Relaxed structures: Ni2AuGa

In Ni2AuGa, one Ga atom in 8 was replaced by Zn, Ge or Pb. All runs used one cell of 32 atoms, in which the atoms and the lattice relaxed.

Ni2AuGa (P4/mmm), relaxed in HSE06:
{"group": "P4/mmm", "cell": {"a": 3.821, "c": 3.551}, "sites": [["Au", "1a", 0, 0, 0], ["Ga", "1c", 0.5, 0.5, 0], ["Ni", "2e", 0, 0.5, 0.5]]}

Zn substituting for Ga in Ni2AuGa (P4/mmm), 1 in 8, relaxed in r2SCAN:
{"group": "I4/mmm", "cell": {"a": 7.618, "c": 14.238}, "sites": [["Au", "8f", 0.25, 0.25, 0.25], ["Au", "8h", 0.2479, 0.2479, 0.5], ["Ga", "2a", 0, 0, 0], ["Ga", "4c", 0, 0.5, 0], ["Ga", "4d", 0, 0.5, 0.25], ["Ga", "4e", 0, 0, 0.2528], ["Ni", "16n", 0, 0.2478, 0.1247], ["Ni", "16n", 0, 0.2541, 0.3743], ["Zn", "2b", 0, 0, 0.5]]}

Zn substituting for Ga in Ni2AuGa (P4/mmm), 1 in 8, relaxed in PBEsol:
{"group": "I4/mmm", "cell": {"a": 7.589, "c": 14.175}, "sites": [["Au", "8f", 0.25, 0.25, 0.25], ["Au", "8h", 0.248, 0.248, 0.5], ["Ga", "2a", 0, 0, 0], ["Ga", "4c", 0, 0.5, 0], ["Ga", "4d", 0, 0.5, 0.25], ["Ga", "4e", 0, 0, 0.2523], ["Ni", "16n", 0, 0.2481, 0.1247], ["Ni", "16n", 0, 0.2535, 0.3744], ["Zn", "2b", 0, 0, 0.5]]}

Zn substituting for Ga in Ni2AuGa (P4/mmm), 1 in 8, relaxed in HSE06:
{"group": "I4/mmm", "cell": {"a": 7.66, "c": 14.137}, "sites": [["Au", "8f", 0.25, 0.25, 0.25], ["Au", "8h", 0.2482, 0.2482, 0], ["Ga", "2b", 0, 0, 0.5], ["Ga", "4c", 0, 0.5, 0], ["Ga", "4d", 0, 0.5, 0.25], ["Ga", "4e", 0, 0, 0.2468], ["Ni", "16n", 0, 0.2475, 0.3752], ["Ni", "16n", 0, 0.2553, 0.1259], ["Zn", "2a", 0, 0, 0]]}

Ge substituting for Ga in Ni2AuGa (P4/mmm), 1 in 8, relaxed in r2SCAN:
{"group": "I4/mmm", "cell": {"a": 7.619, "c": 14.263}, "sites": [["Au", "8f", 0.25, 0.25, 0.25], ["Au", "8h", 0.2466, 0.2466, 0], ["Ga", "2a", 0, 0, 0], ["Ga", "4c", 0, 0.5, 0], ["Ga", "4d", 0, 0.5, 0.25], ["Ga", "4e", 0, 0, 0.2478], ["Ge", "2b", 0, 0, 0.5], ["Ni", "16n", 0, 0.2463, 0.3763], ["Ni", "16n", 0, 0.2525, 0.1257]]}

Ge substituting for Ga in Ni2AuGa (P4/mmm), 1 in 8, relaxed in PBEsol:
{"group": "I4/mmm", "cell": {"a": 7.588, "c": 14.205}, "sites": [["Au", "8f", 0.25, 0.25, 0.25], ["Au", "8h", 0.2468, 0.2468, 0], ["Ga", "2a", 0, 0, 0], ["Ga", "4c", 0, 0.5, 0], ["Ga", "4d", 0, 0.5, 0.25], ["Ga", "4e", 0, 0, 0.2481], ["Ge", "2b", 0, 0, 0.5], ["Ni", "16n", 0, 0.2464, 0.3762], ["Ni", "16n", 0, 0.2523, 0.1256]]}

Ge substituting for Ga in Ni2AuGa (P4/mmm), 1 in 8, relaxed in HSE06:
{"group": "I4/mmm", "cell": {"a": 7.639, "c": 14.216}, "sites": [["Au", "8f", 0.25, 0.25, 0.25], ["Au", "8h", 0.2469, 0.2469, 0], ["Ga", "2a", 0, 0, 0], ["Ga", "4c", 0, 0.5, 0], ["Ga", "4d", 0, 0.5, 0.25], ["Ga", "4e", 0, 0, 0.2477], ["Ge", "2b", 0, 0, 0.5], ["Ni", "16n", 0, 0.2455, 0.3764], ["Ni", "16n", 0, 0.2525, 0.1256]]}

Pb substituting for Ga in Ni2AuGa (P4/mmm), 1 in 8, relaxed in r2SCAN:
{"group": "I4/mmm", "cell": {"a": 7.705, "c": 14.268}, "sites": [["Au", "8f", 0.25, 0.25, 0.25], ["Au", "8h", 0.242, 0.242, 0], ["Ga", "2a", 0, 0, 0], ["Ga", "4c", 0, 0.5, 0], ["Ga", "4d", 0, 0.5, 0.25], ["Ga", "4e", 0, 0, 0.2517], ["Ni", "16n", 0, 0.2468, 0.1271], ["Ni", "16n", 0, 0.2657, 0.3734], ["Pb", "2b", 0, 0, 0.5]]}

Pb substituting for Ga in Ni2AuGa (P4/mmm), 1 in 8, relaxed in PBEsol:
{"group": "I4/mmm", "cell": {"a": 7.672, "c": 14.203}, "sites": [["Au", "8f", 0.25, 0.25, 0.25], ["Au", "8h", 0.2421, 0.2421, 0], ["Ga", "2a", 0, 0, 0], ["Ga", "4c", 0, 0.5, 0], ["Ga", "4d", 0, 0.5, 0.25], ["Ga", "4e", 0, 0, 0.2518], ["Ni", "16n", 0, 0.2473, 0.1271], ["Ni", "16n", 0, 0.2642, 0.3735], ["Pb", "2b", 0, 0, 0.5]]}

Pb substituting for Ga in Ni2AuGa (P4/mmm), 1 in 8, relaxed in HSE06:
{"group": "I4/mmm", "cell": {"a": 7.724, "c": 14.218}, "sites": [["Au", "8f", 0.25, 0.25, 0.25], ["Au", "8h", 0.2424, 0.2424, 0], ["Ga", "2a", 0, 0, 0], ["Ga", "4c", 0, 0.5, 0], ["Ga", "4d", 0, 0.5, 0.25], ["Ga", "4e", 0, 0, 0.2505], ["Ni", "16n", 0, 0.2475, 0.1269], ["Ni", "16n", 0, 0.2635, 0.3735], ["Pb", "2b", 0, 0, 0.5]]}
